Relaxed structures: HfZr3Ti2N6

One point defect at a time was put into HfZr3Ti2N6: Ti vacancy; Zr vacancy (site 1 of 2). The perfect cell has 48 atoms. Its lattice was held, and the atoms relaxed.

A neutral Ti vacancy in HfZr3Ti2N6 (P-3m1), 48-atom cell, relaxed in PBEsol (VASP):
{"group": "P3m1", "cell": {"a": 6.277, "c": 15.345}, "sites": [["Hf", "1c", "2/3", "1/3", 0.501], ["Hf", "3d", 0.1662, 0.3323, 0.5002], ["N", "1a", 0, 0, 0.0847], ["N", "1a", 0, 0, 0.5854], ["N", "1b", "1/3", "2/3", 0.4171], ["N", "1b", "1/3", "2/3", 0.9124], ["N", "1c", "2/3", "1/3", 0.2385], ["N", "1c", "2/3", "1/3", 0.761], ["N", "3d", 0.0056, 0.5028, 0.0856], ["N", "3d", 0.1668, 0.3336, 0.239], ["N", "3d", 0.1743, 0.3486, 0.7572], ["N", "3d", 0.334, 0.167, 0.4168], ["N", "3d", 0.3497, 0.1749, 0.9163], ["N", "3d", 0.5019, 0.0038, 0.5849], ["Ti", "1b", "1/3", "2/3", 0.162], ["Ti", "3d", 0.3294, 0.1647, 0.1646], ["Ti", "3d", 0.5002, 0.0005, 0.8364], ["Zr", "1a", 0, 0, 0.3264], ["Zr", "1b", "1/3", "2/3", 0.6693], ["Zr", "1c", "2/3", "1/3", 0.0056], ["Zr", "3d", 0.1642, 0.3285, 0.9949], ["Zr", "3d", 0.3279, 0.1639, 0.6784], ["Zr", "3d", 0.5, 0, 0.3258]]}

A neutral Zr vacancy (site 1 of 2) in HfZr3Ti2N6 (P-3m1), 48-atom cell, relaxed in PBEsol (VASP):
{"group": "P3m1", "cell": {"a": 6.277, "c": 15.345}, "sites": [["Hf", "1b", "1/3", "2/3", 0.4969], ["Hf", "3d", 0.3285, 0.1643, 0.5042], ["N", "1a", 0, 0, 0.4183], ["N", "1a", 0, 0, 0.9119], ["N", "1b", "1/3", "2/3", 0.2397], ["N", "1b", "1/3", "2/3", 0.7599], ["N", "1c", "2/3", "1/3", 0.0865], ["N", "1c", "2/3", "1/3", 0.5849], ["N", "3d", 0.0004, 0.5002, 0.9123], ["N", "3d", 0.1673, 0.3345, 0.0868], ["N", "3d", 0.1724, 0.3449, 0.5812], ["N", "3d", 0.3336, 0.1668, 0.2396], ["N", "3d", 0.3407, 0.1704, 0.7609], ["N", "3d", 0.5017, 0.0034, 0.4176], ["Ti", "1a", 0, 0, 0.164], ["Ti", "1c", "2/3", "1/3", 0.8416], ["Ti", "3d", 0.1601, 0.3202, 0.8313], ["Ti", "3d", 0.5001, 0.0002, 0.1641], ["Zr", "1b", "1/3", "2/3", 0.9979], ["Zr", "1c", "2/3", "1/3", 0.327], ["Zr", "3d", 0.1663, 0.3325, 0.3264], ["Zr", "3d", 0.3325, 0.1662, 0.0002], ["Zr", "3d", 0.5006, 0.0011, 0.6746]]}
